Na3Mn2PdO6 (C2/m)

The starting structure is that of Na3IrCd2O6 (C2/m), with Cd replaced by Mn, and Ir replaced by Pd.

Method
VASP relaxed the atoms and the lattice in PBE+U, with PBE PAW potentials (O, Na_pv, Mn_pv, Pd), a 520 eV cutoff, Gaussian smearing of 0.05 eV, U = 3.9 eV on Mn d and 5×5×4 k-points along the computed cell's own vectors. r2SCAN was run once at that geometry, with no U, from the same starting spins. The spins are collinear and spin–orbit coupling is left out, so no moment has an orbital part. An atom's moment is the part within a sphere round it, so the atoms' moments needn't add up to the cell's. In a test, such moments on V to Ni lay typically 0.2 to 0.4 μB from measured ordered moments. In a test, a search of spin orders like the one below ended with antiparallel spins for three in four known antiferromagnets, and with parallel ones for seven in eight ferromagnets.

Computing times, on virtual CPUs of a shared Intel Xeon server
Method | k-points | Work | Runs | Total CPU time
PBE+U (VASP) | 5×5×4 | 1 cell of 12 atoms, relaxed | 9 | 85 min
r2SCAN (VASP) | 5×5×4 | 1 cell of 12 atoms, fixed geometry | 1 | 11 min
A total includes any relaxation, mostly from another method's geometry, and further runs for band edges, spin states, other properties or references, whose cells and meshes can differ.

A machine-learned potential finds that the relaxed structure, once disturbed, distorts and gains about 12 meV per atom or more. In a metal, r2SCAN tends to overstate moments. The PBE+U formation energy is against the pure elements, each relaxed by the same method but with no U on Mn. It includes the fitted corrections of Wang et al. (2021) that the Materials Project uses: −0.687 eV for each O and −1.668 eV for each Mn. In a test on known compounds, such values lay typically 0.05 eV per atom from measured enthalpies, and over 0.18 in one case of ten. It doesn't show whether the crystal is stable against other compounds.

Structure
The crystal is monoclinic, C2/m (No. 12), with a = 5.570 Å, b = 9.222 Å, c = 5.757 Å, β = 110.5°. These and the sites are of the conventional cell, and the computed one has 12 atoms.

Element | Site | Position | Spin moment in PBE+U (μB) | Spin moment in r2SCAN (μB)
O | 4i | 0.7379, 0, 0.1849 | −0.04 | 0.00
O | 8j | 0.2213, 0.1643, 0.2126 | 0.01 | 0.06
Na | 2d | 0, 1/2, 1/2 | 0.00 | 0.00
Na | 4h | 0, 0.1648, 1/2 | 0.00 | 0.00
Mn | 4g | 0, 0.3282, 0 | 4.28 | 4.10
Pd | 2a | 0, 0, 0 | 0.10 | 0.19

Results
Net spin moment of the 12-atom cell: PBE+U gives 9.00 μB, r2SCAN gives 9.00 μB
Formation energy: PBE+U gives −1.726 eV/atom
Volume: PBE+U gives 11.54 Å³ per atom

In PBE+U the state given has parallel spins, and no gap or one of under 0.1 eV. Its spins started with sizes of 5 μB on Mn. The crystal was first relaxed from a start with parallel spins, and two other patterns of signs were then tried at that geometry. The first state is the one given. The nearest other had antiparallel spins that cancel, and lay within 1 meV per atom of Mn of it, above or below. So small a difference leaves the true order open. The relaxation kept the symmetry of the atoms and their starting spins. Any distortions of under 0.02 Å were then averaged out.